Relaxed structures: SnS

Films of SnS with (001) faces were cut to different thicknesses. Each has the bulk's composition, and bare surfaces. The in-plane lattice was held at the bulk's, and all atoms relaxed.

The (001) surface of SnS (P4/nmm), 5.7 Å film, relaxed in PBEsol (our DFT code):
4
Lattice="4.0601 0 0 0 4.0601 0 0 0 15.855" pbc="T T F"
Sn 0 2.03 6.517
S 2.03 0 6.785
S 0 2.03 9.07
Sn 2.03 0 9.338

The (001) surface of SnS (P4/nmm), 5.7 Å film, relaxed in r2SCAN (VASP):
4
Lattice="4.0722 0 0 0 4.0722 0 0 0 15.855" pbc="T T F"
Sn 0 2.036 6.458
S 2.036 0 6.849
S 0 2.036 9.006
Sn 2.036 0 9.397

The (001) surface of SnS (P4/nmm), 11.5 Å film, relaxed in PBEsol (our DFT code):
8
Lattice="4.0601 0 0 0 4.0601 0 0 0 21.5948" pbc="T T F"
Sn 0 2.03 6.38
S 2.03 0 6.606
S 0 2.03 8.955
Sn 2.03 0 9.186
Sn 0 2.03 12.409
S 2.03 0 12.64
S 0 2.03 14.989
Sn 2.03 0 15.214

The (001) surface of SnS (P4/nmm), 11.5 Å film, relaxed in r2SCAN (VASP):
8
Lattice="4.0722 0 0 0 4.0722 0 0 0 21.5948" pbc="T T F"
Sn 0 2.036 6.084
S 2.036 0 6.482
S 0 2.036 8.636
Sn 2.036 0 9.038
Sn 0 2.036 12.557
S 2.036 0 12.959
S 0 2.036 15.113
Sn 2.036 0 15.511

The (001) surface of SnS (P4/nmm), 17.2 Å film, relaxed in PBEsol (our DFT code):
12
Lattice="4.0601 0 0 0 4.0601 0 0 0 27.3346" pbc="T T F"
Sn 0 2.03 6.305
S 2.03 0 6.492
S 0 2.03 8.892
Sn 2.03 0 9.084
Sn 0 2.03 12.268
S 2.03 0 12.448
S 0 2.03 14.887
Sn 2.03 0 15.067
Sn 0 2.03 18.251
S 2.03 0 18.442
S 0 2.03 20.842
Sn 2.03 0 21.03

The (001) surface of SnS (P4/nmm), 17.2 Å film, relaxed in r2SCAN (VASP):
12
Lattice="4.0722 0 0 0 4.0722 0 0 0 27.3346" pbc="T T F"
Sn 0 2.036 5.74
S 2.036 0 6.14
S 0 2.036 8.291
Sn 2.036 0 8.695
Sn 0 2.036 12.183
S 2.036 0 12.593
S 0 2.036 14.742
Sn 2.036 0 15.151
Sn 0 2.036 18.64
S 2.036 0 19.044
S 0 2.036 21.195
Sn 2.036 0 21.595

The (001) surface of SnS (P4/nmm), 23.0 Å film, relaxed in PBEsol (our DFT code):
16
Lattice="4.0601 0 0 0 4.0601 0 0 0 33.0743" pbc="T T F"
Sn 0 2.03 6.243
S 2.03 0 6.417
S 0 2.03 8.837
Sn 2.03 0 9.013
Sn 0 2.03 12.184
S 2.03 0 12.339
S 0 2.03 14.821
Sn 2.03 0 14.973
Sn 0 2.03 18.101
S 2.03 0 18.253
S 0 2.03 20.736
Sn 2.03 0 20.891
Sn 0 2.03 24.061
S 2.03 0 24.238
S 0 2.03 26.658
Sn 2.03 0 26.831
